Orthorhombic HgZnS2 from first principles

The starting structure is a calculated one from the Alexandria database (agm003139632).

Method
We optimised the atoms and lattice with plane-wave HSE06 in our DFT code, keeping the symmetry. We then ran r2SCAN+D4+SOC (our DFT code) on the result. For comparison we relaxed it with r2SCAN (our DFT code).

Computing times, on virtual CPUs of a shared AMD EPYC server
Method | k-points | One run
HSE06 (our DFT code) | 4×3×4 | 3.8 min on 4 CPUs
r2SCAN (our DFT code) | 4×3×4 | 2.4 min on 1 CPU
TM (VASP) | 4×3×4 | not given
r2SCAN+D4+SOC (our DFT code) | 4×3×4 | 2.5 min on 4 CPUs
HSE12s (our DFT code) | 2×2×2 | 2 min on 1 CPU
One run is the wall time to compute the 16-atom cell from scratch, at fixed geometry with those k-points, plus any analysis of its bands, orbitals and charges, which differs between methods.

The formation energy's elemental references include the S8 molecule.

Structure
The crystal is orthorhombic (Pna21). Its primitive cell in extended XYZ format, in Å:
16
Lattice="6.9123 0 0 0 8.0204 0 0 0 6.5587" pbc="T T T"
S 0.473 4.904 4.219
S 6.439 3.116 0.94
S 2.983 0.894 0.94
S 3.929 7.127 4.219
S 0.665 1.107 4.004
S 6.247 6.913 0.725
S 2.791 5.117 0.725
S 4.121 2.903 4.004
Zn 0.544 5.02 0.015
Zn 6.368 3 3.294
Zn 2.912 1.01 3.294
Zn 4 7.01 0.015
Hg 0.607 0.999 0.001
Hg 6.305 7.022 3.28
Hg 2.849 5.009 3.28
Hg 4.063 3.011 0.001

Zn has 4 S at 2.35 to 2.36 Å; Hg has 4 S at 2.56 Å.

Properties
Property | HSE06 | r2SCAN | r2SCAN+D4+SOC
Band gap (eV) | 1.71 | 1.08 | 1.06
Formation energy (eV/atom) | −0.604 | −0.606 | n/a
Volume per atom (Å³) | 22.73 | 22.52 | n/a
Harmonic-mean electron mass (m_e) | n/a | 0.120 | 0.118
Harmonic-mean hole mass (m_e) | n/a | 0.31 | 0.38

In HSE06 the gap is direct.

Stability
At 0 K, PBEsol in our DFT code finds no imaginary vibration at the zone centre.